Crystal record: HfZrSnS6 (Cm)

This crystal was built from Zr2TiS6 (C2/m) by replacing Ti by Sn, then replacing 50% of the Zr by Hf in an ordered pattern.

How was it computed?
r2SCAN+rVV10: meta-GGA DFT (our DFT code), gave the structure
HSE06: hybrid DFT (VASP), at the r2SCAN+rVV10 geometry
rVV10: plane-wave DFT (our DFT code), relaxed for itself

Computing times, on virtual CPUs of a shared AMD EPYC server
Method | k-points | One run
r2SCAN+rVV10 (our DFT code) | 7×7×3 | 2.1 min on 1 CPU
r2SCAN+rVV10 (VASP) | 7×7×3 | not given
rVV10 (our DFT code) | 7×7×3 | 80 s on 1 CPU
r2SCAN+rVV10+SOC (our DFT code) | 7×7×3 | 3.9 min on 2 CPUs
HSE06 (VASP) | 4×4×2 | not given
DD-r2SCANH (VASP) | 4×4×2 | not given
One run is the wall time to compute the 9-atom cell from scratch, at fixed geometry with those k-points, plus any analysis of its bands, orbitals and charges, which differs between methods. One run of DD-r2SCANH (VASP) leaves out the run for its permittivity.

The formation energy's elemental references include the S8 molecule.

What does the calculation predict?
Band gap (eV): r2SCAN+rVV10 gives 1.00, HSE06 gives 1.54, rVV10 gives 0.52
Formation energy (eV/atom): r2SCAN+rVV10 gives −1.417, rVV10 gives −1.265
Volume per atom (Å³): r2SCAN+rVV10 gives 22.95, rVV10 gives 23.39
Bulk modulus (GPa): rVV10 gives 36

In r2SCAN+rVV10 the gap is indirect; the valence edge is mainly S p; the conduction edge is mainly S p, Zr d and Sn s. Local-orbital LDA in the program SIESTA disagrees on the volume per atom, giving 21.11 Å³.

What is known of its stability?
At 0 K, r2SCAN+rVV10 finds no imaginary vibration at the zone centre.

Where are the atoms?
data_HfZrSnS6
_symmetry_space_group_name_H-M 'Cm'
_symmetry_Int_Tables_number 8
_cell_length_a 13.389
_cell_length_b 3.648
_cell_length_c 8.749
_cell_angle_alpha 90
_cell_angle_beta 104.86
_cell_angle_gamma 90
loop_
_atom_site_label
_atom_site_fract_x
_atom_site_fract_y
_atom_site_fract_z
S1 0.976 0 0.6943
S2 0.0265 0 0.3091
S3 0.701 0 0.6385
S4 0.2974 0 0.3565
S5 0.6366 0 0.0365
S6 0.3624 0 0.9656
Sn1 0.9992 0 0.0019
Hf1 0.6615 0 0.3427
Zr1 0.3393 0 0.6549